Relaxed structures: YScAl2N4

In YScAl2N4, one N atom in 16 (next to 3 Al and 3 Y) was replaced by C, O or S. All runs used one cell of 32 atoms, in which the atoms and the lattice relaxed.

C substituting for N (next to 3 Al and 3 Y) in YScAl2N4 (R-3m), 1 in 16, spin-polarized, relaxed in PBEsol (VASP):
{"group": "R3m", "cell": {"a": 6.248, "c": 30.056}, "sites": [["Al", "3a", 0, 0, 0.2529], ["Al", "3a", 0, 0, 0.7478], ["Al", "9b", 0.0061, 0.503, 0.252], ["Al", "9b", 0.167, 0.3341, 0.0806], ["C", "3a", 0, 0, 0.8826], ["N", "3a", 0, 0, 0.1168], ["N", "3a", 0, 0, 0.3767], ["N", "3a", 0, 0, 0.6234], ["N", "9b", 0.0003, 0.5002, 0.1175], ["N", "9b", 0.1668, 0.3337, 0.7099], ["N", "9b", 0.167, 0.334, 0.2158], ["N", "9b", 0.168, 0.336, 0.9575], ["Sc", "3a", 0, 0, 0.9993], ["Sc", "9b", 0.1667, 0.3334, 0.3335], ["Y", "3a", 0, 0, 0.4997], ["Y", "9b", 0.1675, 0.335, 0.8335]]}

O substituting for N (next to 3 Al and 3 Y) in YScAl2N4 (R-3m), 1 in 16, relaxed in PBEsol (VASP):
{"group": "R3m", "cell": {"a": 6.19, "c": 30.209}, "sites": [["Al", "3a", 0, 0, 0.2522], ["Al", "3a", 0, 0, 0.7475], ["Al", "9b", 0.0113, 0.5056, 0.2541], ["Al", "9b", 0.1667, 0.3334, 0.0807], ["N", "3a", 0, 0, 0.1176], ["N", "3a", 0, 0, 0.3764], ["N", "3a", 0, 0, 0.6239], ["N", "9b", 0.0027, 0.5014, 0.6225], ["N", "9b", 0.1669, 0.3339, 0.7098], ["N", "9b", 0.167, 0.3341, 0.4503], ["N", "9b", 0.1672, 0.3345, 0.2163], ["O", "3a", 0, 0, 0.8826], ["Sc", "3a", 0, 0, 0.9998], ["Sc", "9b", 0.001, 0.5005, 0.0007], ["Y", "3a", 0, 0, 0.4997], ["Y", "9b", 0.1674, 0.3348, 0.8325]]}

S substituting for N (next to 3 Al and 3 Y) in YScAl2N4 (R-3m), 1 in 16, relaxed in PBEsol (VASP):
{"group": "R3m", "cell": {"a": 6.264, "c": 30.584}, "sites": [["Al", "3a", 0, 0, 0.2475], ["Al", "3a", 0, 0, 0.7534], ["Al", "9b", 0.0019, 0.5009, 0.7537], ["Al", "9b", 0.1834, 0.3668, 0.5782], ["N", "3a", 0, 0, 0.1229], ["N", "3a", 0, 0, 0.3853], ["N", "3a", 0, 0, 0.8752], ["N", "9b", 0.0019, 0.501, 0.6168], ["N", "9b", 0.0046, 0.5023, 0.875], ["N", "9b", 0.167, 0.3341, 0.4569], ["N", "9b", 0.1673, 0.3346, 0.7167], ["S", "3a", 0, 0, 0.6146], ["Sc", "3a", 0, 0, 0.5011], ["Sc", "9b", 0.1689, 0.3377, 0.832], ["Y", "3a", 0, 0, 0.9992], ["Y", "9b", 0.0107, 0.5053, 0.0044]]}
